Relaxed structures: BiNiO3

In BiNiO3, every Ni atom was replaced by Ti, V or Cr. Each began in the structure of BiNiO3, and the atoms and the lattice relaxed within its symmetry.

BiNiO3 (R3c), unstable to distortion according to a learned potential, relaxed in vdW-DF3-opt2 (Quantum ESPRESSO):
{"group": "R3c", "cell": {"a": 5.462, "c": 13.138}, "sites": [["Bi", "6a", 0, 0, 0.0267], ["Ni", "6a", 0, 0, 0.2954], ["O", "18b", 0.0158, 0.4425, 0.5549]]}

BiTiO3 (R-3c), unstable to distortion according to a learned potential, relaxed in r2SCAN (VASP):
{"group": "R-3c", "cell": {"a": 5.737, "c": 12.732}, "sites": [["Bi", "6a", 0, 0, 0.25], ["O", "18e", 0, 0.4167, 0.25], ["Ti", "6b", 0, 0, 0]]}

BiTiO3 (R-3c), unstable to distortion according to a learned potential, relaxed in vdW-DF3-opt2 (Quantum ESPRESSO):
{"group": "R-3c", "cell": {"a": 5.732, "c": 12.762}, "sites": [["Bi", "6a", 0, 0, 0.25], ["O", "18e", 0, 0.4193, 0.25], ["Ti", "6b", 0, 0, 0]]}

BiVO3 (R3c), spin-polarized, relaxed in PBEsol (VASP):
{"group": "R3c", "cell": {"a": 5.547, "c": 13.372}, "sites": [["Bi", "6a", 0, 0, 0.0238], ["O", "18b", 0.0152, 0.4351, 0.5561], ["V", "6a", 0, 0, 0.295]]}

BiCrO3 (R3c), spin-polarized, not the ground state, relaxed in r2SCAN (VASP):
{"group": "R3c", "cell": {"a": 5.536, "c": 13.554}, "sites": [["Bi", "6a", 0, 0, 0.0198], ["Cr", "6a", 0, 0, 0.2954], ["O", "18b", 0.0179, 0.4407, 0.5573]]}

BiCrO3 (R3c), spin-polarized, not the ground state, relaxed in PBEsol (VASP):
{"group": "R3c", "cell": {"a": 5.51, "c": 13.32}, "sites": [["Bi", "6a", 0, 0, 0.0238], ["Cr", "6a", 0, 0, 0.2942], ["O", "18b", 0.0176, 0.4388, 0.5563]]}

BiVO3 (R3c), held on the lattice of BiNiO3, spin-polarized, relaxed in r2SCAN (VASP):
{"group": "R3c", "cell": {"a": 5.432, "c": 13.232}, "sites": [["Bi", "6a", 0, 0, 0.027], ["O", "18b", 0.014, 0.4333, 0.5548], ["V", "6a", 0, 0, 0.2954]]}

BiVO3 (R3c), held on the lattice of BiNiO3, spin-polarized, relaxed in PBEsol (VASP):
{"group": "R3c", "cell": {"a": 5.425, "c": 13.075}, "sites": [["Bi", "6a", 0, 0, 0.0316], ["O", "18b", 0.0123, 0.4338, 0.5534], ["V", "6a", 0, 0, 0.295]]}
